Relaxed structures: Nb2V2CN3

One point defect at a time was put into Nb2V2CN3: N vacancy (next to 3 Nb and 3 V); Nb-on-V antisite. The perfect cell has 32 atoms. Its lattice was held, and the atoms relaxed.

Nb2V2CN3 (Imm2), relaxed in r2SCAN:
{"group": "Imm2", "cell": {"a": 2.887, "b": 11.032, "c": 4.968}, "sites": [["C", "2a", 0, 0, 0.3218], ["N", "2b", 0, 0.5, 0.342], ["N", "4d", 0, 0.2471, 0.3324], ["Nb", "4d", 0, 0.1271, 0.6667], ["V", "4d", 0, 0.3786, 0.669]]}

A neutral N vacancy (next to 3 Nb and 3 V) in Nb2V2CN3 (Imm2), 32-atom cell, relaxed in r2SCAN:
31
Lattice="-2.8867 0 -4.9683 -2.8867 0 4.9683 2.8867 11.0324 0" pbc="T T T"
C -1.446 5.515 -4.124
Nb -2.887 1.411 -3.298
Nb 0 9.621 -3.306
N -2.887 2.732 -1.651
N -2.887 5.529 -1.74
N 0 5.525 -1.728
C -2.887 0.013 -1.569
N 0 8.321 -1.637
Nb -1.451 6.927 -0.858
V -4.336 1.346 -0.818
V -1.438 1.346 -0.818
Nb -1.446 4.12 -0.848
V -1.376 9.744 -0.785
V 1.376 9.744 -0.785
N -4.326 2.785 0.83
N -1.447 2.785 0.83
C -1.44 5.515 0.845
N -1.434 8.238 0.825
N 1.434 8.238 0.825
N -1.434 11.03 0.817
N 1.434 11.03 0.817
V -2.887 4.163 1.626
V 0 4.167 1.628
V 0 6.796 1.566
V -2.887 6.86 1.626
Nb -2.887 1.387 1.684
Nb 0 9.607 1.699
N -2.887 2.72 3.326
C 0 10.98 3.411
Nb -1.441 4.12 4.12
Nb -1.436 6.927 4.11

A neutral N vacancy (next to 3 Nb and 3 V) in Nb2V2CN3 (Imm2), 32-atom cell, relaxed in PBEsol:
31
Lattice="-2.8669 0 -4.9321 -2.8669 0 4.9321 2.8669 10.9753 0" pbc="T T T"
C -1.436 5.486 -4.093
Nb -2.867 1.402 -3.276
Nb 0 9.575 -3.283
N -2.867 5.501 -1.737
N 0 5.499 -1.723
C -2.867 0.016 -1.551
N -2.867 2.715 -1.637
N 0 8.281 -1.623
Nb -1.444 6.892 -0.861
V -4.305 1.346 -0.807
V -1.429 1.346 -0.807
Nb -1.436 4.101 -0.847
V -1.369 9.682 -0.773
V 1.369 9.682 -0.773
N -4.296 2.774 0.825
N -1.438 2.774 0.825
C -1.431 5.486 0.839
N -1.425 8.193 0.82
N 1.425 8.193 0.82
N -1.422 10.972 0.807
N 1.422 10.972 0.807
V -2.867 4.134 1.617
V 0 4.139 1.618
V -2.867 6.832 1.615
V 0 6.768 1.554
Nb -2.867 1.378 1.671
Nb 0 9.554 1.694
N -2.867 2.704 3.303
C 0 10.926 3.393
Nb -1.431 4.101 4.086
Nb -1.423 6.892 4.071

A neutral Nb-on-V antisite in Nb2V2CN3 (Imm2), 32-atom cell, relaxed in r2SCAN:
32
Lattice="-2.8867 0 -4.9683 -2.8867 0 4.9683 2.8867 11.0324 0" pbc="T T T"
C -1.411 5.475 -4.101
Nb -2.887 1.4 -3.311
Nb 0 9.642 -3.311
N -2.887 5.477 -1.67
N 0 5.509 -1.7
N 0 8.309 -1.655
C -2.887 0.004 -1.595
N -2.887 2.718 -1.648
V -4.331 1.339 -0.838
V -1.443 1.339 -0.838
Nb -1.445 4.102 -0.829
Nb -1.439 6.917 -0.83
V -1.447 9.702 -0.836
V 1.447 9.702 -0.836
N -4.333 0.012 0.784
N -1.44 0.012 0.784
N -4.33 2.78 0.832
N -1.443 2.78 0.832
N -1.458 8.281 0.814
N 1.458 8.281 0.814
C -1.475 5.475 0.867
V 0 4.139 1.646
V -2.887 4.166 1.64
Nb -2.887 1.408 1.658
V -2.887 6.856 1.651
Nb 0 6.865 1.651
Nb 0 9.671 1.656
N -2.887 2.719 3.319
N 0 8.341 3.335
C -2.887 0.013 3.375
Nb -1.442 4.102 4.14
Nb -1.448 6.917 4.138

A neutral Nb-on-V antisite in Nb2V2CN3 (Imm2), 32-atom cell, relaxed in PBEsol:
32
Lattice="-2.8669 0 -4.9321 -2.8669 0 4.9321 2.8669 10.9753 0" pbc="T T T"
C -1.398 5.448 -4.069
Nb -2.867 1.392 -3.289
Nb 0 9.595 -3.29
N -2.867 5.447 -1.662
N 0 5.481 -1.694
C -2.867 0.004 -1.58
N -2.867 2.701 -1.635
N 0 8.269 -1.641
V -4.301 1.34 -0.827
V -1.433 1.34 -0.827
Nb -1.434 4.082 -0.825
Nb -1.43 6.879 -0.828
V -1.437 9.645 -0.826
V 1.437 9.645 -0.826
N -4.304 0.011 0.771
N -1.43 0.011 0.771
N -4.3 2.769 0.828
N -1.434 2.769 0.828
N -1.451 8.237 0.807
N 1.451 8.237 0.807
C -1.469 5.448 0.863
Nb -2.867 1.398 1.642
V -2.867 4.135 1.634
V 0 4.113 1.64
V -2.867 6.829 1.639
Nb 0 6.833 1.639
Nb 0 9.62 1.64
N -2.867 2.701 3.297
N 0 8.301 3.313
C -2.867 0.012 3.354
Nb -1.433 4.082 4.107
Nb -1.437 6.879 4.104
